Relaxed structures: CrWMoO9

In CrWMoO9, every Cr atom was replaced by S, Te or Re. Each began in the structure of CrWMoO9, and the atoms and the lattice relaxed within its symmetry.

ReWMoO9 (P2/m), held on the lattice of CrWMoO9, relaxed in PBEsol (Quantum ESPRESSO):
{"group": "P2/m", "cell": {"a": 7.165, "b": 3.744, "c": 7.174, "beta": 118.3}, "sites": [["Mo", "1c", 0, 0, 0.5], ["O", "1e", 0.5, 0.5, 0], ["O", "1f", 0, 0.5, 0.5], ["O", "1h", 0.5, 0.5, 0.5], ["O", "2m", 0.213, 0, 0.7868], ["O", "2m", 0.2183, 0, 0.4259], ["O", "2m", 0.4239, 0, 0.2168], ["Re", "1g", 0.5, 0, 0.5], ["W", "1d", 0.5, 0, 0]]}
